Relaxed structures: Hf2Ta3NbN6

In Hf2Ta3NbN6, every Ta atom was replaced by Ti, V or Zr. Each began in the structure of Hf2Ta3NbN6, and the atoms and the lattice relaxed within its symmetry.

Hf2Ta3NbN6 (P-6m2), relaxed in r2SCAN:
{"group": "P-6m2", "cell": {"a": 3.003, "c": 16.755}, "sites": [["Hf", "2h", "1/3", "2/3", 0.3334], ["N", "2g", 0, 0, 0.0829], ["N", "2g", 0, 0, 0.2464], ["N", "2g", 0, 0, 0.4189], ["Nb", "1f", "2/3", "1/3", 0.5], ["Ta", "1c", "1/3", "2/3", 0], ["Ta", "2i", "2/3", "1/3", 0.1668]]}

Hf2Ti3NbN6 (P-6m2), relaxed in PBEsol:
{"group": "P-6m2", "cell": {"a": 2.994, "c": 15.782}, "sites": [["Hf", "2h", "1/3", "2/3", 0.3241], ["N", "2g", 0, 0, 0.0798], ["N", "2g", 0, 0, 0.2389], ["N", "2g", 0, 0, 0.4155], ["Nb", "1f", "2/3", "1/3", 0.5], ["Ti", "1c", "1/3", "2/3", 0], ["Ti", "2i", "2/3", "1/3", 0.1586]]}

Hf2V3NbN6 (P-6m2), relaxed in PBEsol:
{"group": "P-6m2", "cell": {"a": 2.915, "c": 15.873}, "sites": [["Hf", "2h", "1/3", "2/3", 0.323], ["N", "2g", 0, 0, 0.078], ["N", "2g", 0, 0, 0.2334], ["N", "2g", 0, 0, 0.4144], ["Nb", "1f", "2/3", "1/3", 0.5], ["V", "1c", "1/3", "2/3", 0], ["V", "2i", "2/3", "1/3", 0.1572]]}

Hf2Zr3NbN6 (P-6m2), relaxed in PBEsol:
{"group": "P-6m2", "cell": {"a": 3.113, "c": 16.325}, "sites": [["Hf", "2h", "1/3", "2/3", 0.3332], ["N", "2g", 0, 0, 0.0844], ["N", "2g", 0, 0, 0.253], ["N", "2g", 0, 0, 0.42], ["Nb", "1f", "2/3", "1/3", 0.5], ["Zr", "1c", "1/3", "2/3", 0], ["Zr", "2i", "2/3", "1/3", 0.1681]]}

Hf2V3NbN6 (P-6m2), held on the lattice of Hf2Ta3NbN6, relaxed in r2SCAN:
{"group": "P-6m2", "cell": {"a": 3.003, "c": 16.755}, "sites": [["Hf", "2h", "1/3", "2/3", 0.3244], ["N", "2g", 0, 0, 0.0791], ["N", "2g", 0, 0, 0.2354], ["N", "2g", 0, 0, 0.4151], ["Nb", "1f", "2/3", "1/3", 0.5], ["V", "1c", "1/3", "2/3", 0], ["V", "2i", "2/3", "1/3", 0.1586]]}

Hf2V3NbN6 (P-6m2), held on the lattice of Hf2Ta3NbN6, relaxed in PBEsol:
{"group": "P-6m2", "cell": {"a": 2.992, "c": 16.597}, "sites": [["Hf", "2h", "1/3", "2/3", 0.324], ["N", "2g", 0, 0, 0.0785], ["N", "2g", 0, 0, 0.2345], ["N", "2g", 0, 0, 0.4153], ["Nb", "1f", "2/3", "1/3", 0.5], ["V", "1c", "1/3", "2/3", 0], ["V", "2i", "2/3", "1/3", 0.1583]]}
